Relaxed structures: Pt3Ni5

In Pt3Ni5, one Ni atom in 15 (next to 9 Ni and 3 Pt) was replaced by Fe or Au. All runs used one cell of 24 atoms, in which the atoms and the lattice relaxed.

Pt3Ni5 (C2/m), spin-polarized, relaxed in r2SCAN:
{"group": "C2/m", "cell": {"a": 11.159, "b": 2.658, "c": 8.76, "beta": 128.67}, "sites": [["Ni", "2a", 0, 0, 0], ["Ni", "4i", 0.1344, 0.5, 0.8844], ["Ni", "4i", 0.2448, 0.5, 0.2311], ["Pt", "2d", 0, 0.5, 0.5], ["Pt", "4i", 0.1194, 0, 0.3516]]}

Pt3Ni5 (C2/m), spin-polarized, relaxed in HSE06 (doubtful):
{"group": "C2/m", "cell": {"a": 11.502, "b": 2.68, "c": 8.856, "beta": 128.79}, "sites": [["Ni", "2a", 0, 0, 0], ["Ni", "4i", 0.126, 0.5, 0.8814], ["Ni", "4i", 0.2483, 0.5, 0.2447], ["Pt", "2d", 0, 0.5, 0.5], ["Pt", "4i", 0.1192, 0, 0.3547]]}

Fe substituting for Ni (next to 9 Ni and 3 Pt) in Pt3Ni5 (C2/m), 1 in 15, spin-polarized, relaxed in r2SCAN:
24
Lattice="5.5773 3.9842 -0.0755 -5.5773 3.9842 0.0755 0.2039 -3.9842 6.8587" pbc="T T T"
Ni 3.454 2.652 0.745
Ni -2.124 1.332 0.821
Fe -2.096 3.984 0.807
Ni 1.493 1.304 1.546
Ni -4.084 2.68 1.622
Ni 1.494 3.984 1.589
Pt -0.564 0 2.415
Pt -0.562 2.656 2.419
Pt -0.562 5.313 2.419
Pt 2.885 0 3.397
Pt 2.892 2.657 3.403
Pt -2.685 1.328 3.479
Pt 0.765 -1.321 4.433
Pt 0.765 1.321 4.433
Pt 0.748 3.984 4.439
Ni 4.288 1.321 5.221
Ni -1.277 0 5.306
Ni -1.29 2.663 5.297
Ni 2.329 2.663 6.023
Ni 2.31 0 6.078
Ni -3.249 1.321 6.099
Ni 5.769 0 6.781
Ni 0.21 -1.332 6.853
Ni 0.21 1.332 6.853

Fe substituting for Ni (next to 9 Ni and 3 Pt) in Pt3Ni5 (C2/m), 1 in 15, spin-polarized, relaxed in PBEsol:
24
Lattice="5.5294 3.9589 -0.0685 -5.5294 3.9589 0.0685 0.21 -3.9589 6.8028" pbc="T T T"
Ni -0.001 2.639 0.001
Ni -0.001 5.279 0.001
Ni 3.454 2.627 0.731
Ni -2.076 1.332 0.8
Fe -2.069 3.959 0.787
Ni 1.496 1.314 1.548
Ni -4.033 2.645 1.617
Ni 1.497 3.959 1.569
Pt -0.554 0 2.403
Pt -0.556 2.64 2.416
Pt -0.556 5.278 2.416
Pt 2.86 0 3.37
Pt -2.659 1.319 3.44
Pt 2.87 2.64 3.372
Pt 0.762 -1.315 4.392
Pt 0.762 1.315 4.392
Pt 0.758 3.959 4.388
Ni -1.278 0 5.25
Ni 4.242 1.317 5.175
Ni -1.287 2.642 5.243
Ni 2.284 0 6.028
Ni 2.294 2.648 5.998
Ni -3.235 1.311 6.066
Ni 5.732 0 6.726

Fe substituting for Ni (next to 9 Ni and 3 Pt) in Pt3Ni5 (C2/m), 1 in 15, spin-polarized, relaxed in HSE06 (doubtful: the cells may be in different spin or electronic states, so their differences needn't come from the stated change):
24
Lattice="5.7337 4.0121 -0.0738 -5.7337 4.0121 0.0738 0.2121 -4.0121 6.8924" pbc="T T T"
Ni -5.721 4.012 0.082
Ni 3.597 2.642 0.749
Ni -2.137 1.37 0.822
Fe -2.151 4.012 0.823
Ni 1.466 1.299 1.654
Ni -4.268 2.714 1.728
Ni 1.493 4.012 1.672
Pt -0.62 0 2.447
Pt -0.615 2.674 2.439
Pt -0.615 5.35 2.439
Pt 2.973 0 3.445
Pt 2.961 2.676 3.405
Pt -2.773 1.336 3.479
Pt 0.805 -1.341 4.423
Pt 0.805 1.341 4.423
Pt 0.789 4.012 4.447
Ni -1.249 0 5.209
Ni 4.443 1.347 5.218
Ni -1.29 2.665 5.292
Ni 2.37 0 6.024
Ni -3.359 1.28 6.145
Ni 2.374 2.732 6.071
Ni 0.252 -1.321 6.877
Ni 0.252 1.321 6.877

Au substituting for Ni (next to 9 Ni and 3 Pt) in Pt3Ni5 (C2/m), 1 in 15, spin-polarized, relaxed in r2SCAN:
24
Lattice="5.6623 4.0106 -0.0448 -5.6623 4.0106 0.0448 0.2449 -4.0106 6.8604" pbc="T T T"
Ni 0.003 0 0.01
Ni 0.028 2.648 0.008
Ni 0.028 5.373 0.008
Au -2.17 4.011 0.743
Ni -2.148 1.277 0.815
Ni 3.514 2.733 0.77
Ni 1.486 1.38 1.61
Ni 1.509 4.011 1.585
Ni -4.176 2.63 1.655
Pt -0.549 0 2.428
Pt -0.535 2.662 2.472
Pt -0.535 5.36 2.472
Pt -2.71 1.339 3.445
Pt 2.952 2.672 3.4
Pt 2.969 0 3.48
Pt 0.8 -1.335 4.435
Pt 0.8 1.335 4.435
Pt 0.827 4.011 4.456
Ni -1.25 0 5.155
Ni 4.413 1.329 5.24
Ni -1.25 2.681 5.284
Ni 2.376 0 6.044
Ni 2.341 2.586 6.008
Ni -3.321 1.425 6.053

Au substituting for Ni (next to 9 Ni and 3 Pt) in Pt3Ni5 (C2/m), 1 in 15, spin-polarized, relaxed in PBEsol:
24
Lattice="5.6093 3.98 -0.0357 -5.6093 3.98 0.0357 0.2531 -3.98 6.7991" pbc="T T T"
Ni 0.011 0 0.013
Ni 0.037 2.621 0.006
Ni 0.037 5.339 0.006
Au -2.12 3.98 0.727
Ni -2.1 1.273 0.796
Ni 3.509 2.707 0.761
Ni 1.484 1.361 1.598
Ni -4.126 2.619 1.634
Ni 1.508 3.98 1.573
Pt -0.552 0 2.422
Pt -0.53 2.642 2.464
Pt -0.53 5.318 2.464
Pt 2.944 0 3.443
Pt -2.688 1.33 3.403
Pt 2.921 2.65 3.367
Pt 0.806 -1.321 4.381
Pt 0.806 1.321 4.381
Pt 0.82 3.98 4.406
Ni -1.255 0 5.1
Ni 4.358 1.325 5.202
Ni -1.252 2.655 5.238
Ni 2.346 0 6.016
Ni -3.29 1.411 6.003
Ni 2.319 2.569 5.967

Au substituting for Ni (next to 9 Ni and 3 Pt) in Pt3Ni5 (C2/m), 1 in 15, spin-polarized, relaxed in HSE06 (doubtful: the cells may be in different spin or electronic states, so their differences needn't come from the stated change):
24
Lattice="5.7902 4.029 -0.0401 -5.7902 4.029 0.0401 0.2566 -4.029 6.9172" pbc="T T T"
Ni 0.014 2.637 0.019
Ni 0.014 5.421 0.019
Ni -2.159 1.251 0.806
Ni 3.631 2.778 0.766
Au -2.196 4.029 0.761
Ni 1.506 1.367 1.696
Ni -4.284 2.662 1.736
Ni 1.504 4.029 1.699
Pt -0.582 0 2.453
Pt -0.566 2.675 2.499
Pt -0.566 5.383 2.499
Pt 3.026 2.685 3.428
Pt 3.042 0 3.507
Pt -2.764 1.344 3.468
Pt 0.846 -1.343 4.462
Pt 0.846 1.343 4.462
Pt 0.869 4.029 4.472
Ni -1.255 0 5.147
Ni 4.555 1.341 5.206
Ni -1.235 2.688 5.246
Ni 2.344 0 6.08
Ni -3.405 1.427 6.113
Ni 2.386 2.602 6.072
Ni -5.516 0 6.954
